Relaxed structures: Cr5Ir

Biaxial strain was applied to Cr5Ir in the (001) plane. Positive strain is tensile. The atoms and the rest of the lattice relaxed, so that the only stress is the imposed one.

Cr5Ir (P4/mmm), -3% biaxial strain in the (001) plane, spin-polarized, relaxed in PBEsol (VASP):
{"group": "P4/mmm", "cell": {"a": 2.732, "c": 9.161}, "sites": [["Cr", "1a", 0, 0, 0], ["Cr", "2g", 0, 0, 0.308], ["Cr", "2h", 0.5, 0.5, 0.1541], ["Ir", "1d", 0.5, 0.5, 0.5]]}

Cr5Ir (P4/mmm), -1.5% biaxial strain in the (001) plane, spin-polarized, relaxed in PBEsol (VASP):
{"group": "P4/mmm", "cell": {"a": 2.774, "c": 8.976}, "sites": [["Cr", "1a", 0, 0, 0], ["Cr", "2g", 0, 0, 0.309], ["Cr", "2h", 0.5, 0.5, 0.1567], ["Ir", "1d", 0.5, 0.5, 0.5]]}

Cr5Ir (P4/mmm), +1.5% biaxial strain in the (001) plane, spin-polarized, relaxed in PBEsol (VASP) (doubtful):
{"group": "P4/mmm", "cell": {"a": 2.858, "c": 8.713}, "sites": [["Cr", "1a", 0, 0, 0], ["Cr", "2g", 0, 0, 0.3106], ["Cr", "2h", 0.5, 0.5, 0.1606], ["Ir", "1d", 0.5, 0.5, 0.5]]}

Cr5Ir (P4/mmm), +3% biaxial strain in the (001) plane, spin-polarized, relaxed in PBEsol (VASP) (doubtful):
{"group": "P4/mmm", "cell": {"a": 2.901, "c": 8.606}, "sites": [["Cr", "1a", 0, 0, 0], ["Cr", "2g", 0, 0, 0.3114], ["Cr", "2h", 0.5, 0.5, 0.1624], ["Ir", "1d", 0.5, 0.5, 0.5]]}

Cr5Ir (P4/mmm), +3% biaxial strain in the (001) plane, other dimensions held, spin-polarized, relaxed in PBEsol (VASP) (doubtful):
{"group": "P4/mmm", "cell": {"a": 2.901, "c": 8.833}, "sites": [["Cr", "1a", 0, 0, 0], ["Cr", "2g", 0, 0, 0.3109], ["Cr", "2h", 0.5, 0.5, 0.1616], ["Ir", "1d", 0.5, 0.5, 0.5]]}
